Relaxed structures: IrRh2Co4

Films of IrRh2Co4 with (100) faces were cut to different thicknesses. Each has the bulk's composition, and bare surfaces. Indices refer to the conventional cell of the ordered crystal (C2/m). The in-plane lattice was held at the bulk's, and all atoms relaxed.

The (100) surface of IrRh2Co4 (C2/m), 4.2 Å film, spin-polarized, relaxed in PBEsol:
7
Lattice="2.6075 0 0 0 7.5861 0 0 0 16.6659" pbc="T T F"
Co 1.304 1.054 6.703
Co 0 2.949 7.259
Rh 1.304 5.096 7.605
Ir 0 7.27 8.333
Rh 1.304 1.857 9.061
Co 0 4.005 9.407
Co 1.304 5.9 9.963

The (100) surface of IrRh2Co4 (C2/m), 8.5 Å film, spin-polarized, relaxed in PBEsol:
14
Lattice="2.6075 0 0 0 7.5861 0 0 0 20.907" pbc="T T F"
Co 1.304 1.11 6.628
Co 0 3.021 7.193
Rh 1.304 5.105 7.716
Ir 0 7.293 8.267
Rh 1.304 1.891 8.997
Co 0 4.008 9.527
Co 1.304 6.094 10.124
Co 0 0.544 10.783
Co 1.304 2.63 11.38
Rh 0 4.747 11.91
Ir 1.304 6.931 12.64
Rh 0 1.533 13.191
Co 1.304 3.616 13.715
Co 0 5.528 14.279

The (100) surface of IrRh2Co4 (C2/m), 12.7 Å film, spin-polarized, relaxed in PBEsol:
21
Lattice="2.6075 0 0 0 7.5861 0 0 0 25.1481" pbc="T T F"
Co 1.304 1.119 6.624
Co 0 3.035 7.181
Rh 1.304 5.109 7.735
Ir 0 7.302 8.263
Rh 1.304 1.91 8.988
Co 0 4.012 9.57
Co 1.304 6.086 10.124
Co 0 0.566 10.745
Co 1.304 2.689 11.345
Rh 0 4.769 11.961
Ir 1.304 6.954 12.574
Rh 0 1.552 13.187
Co 1.304 3.633 13.803
Co 0 5.755 14.403
Co 1.304 0.235 15.024
Co 0 2.309 15.578
Rh 1.304 4.411 16.161
Ir 0 6.605 16.885
Rh 1.304 1.213 17.413
Co 0 3.286 17.967
Co 1.304 5.203 18.524
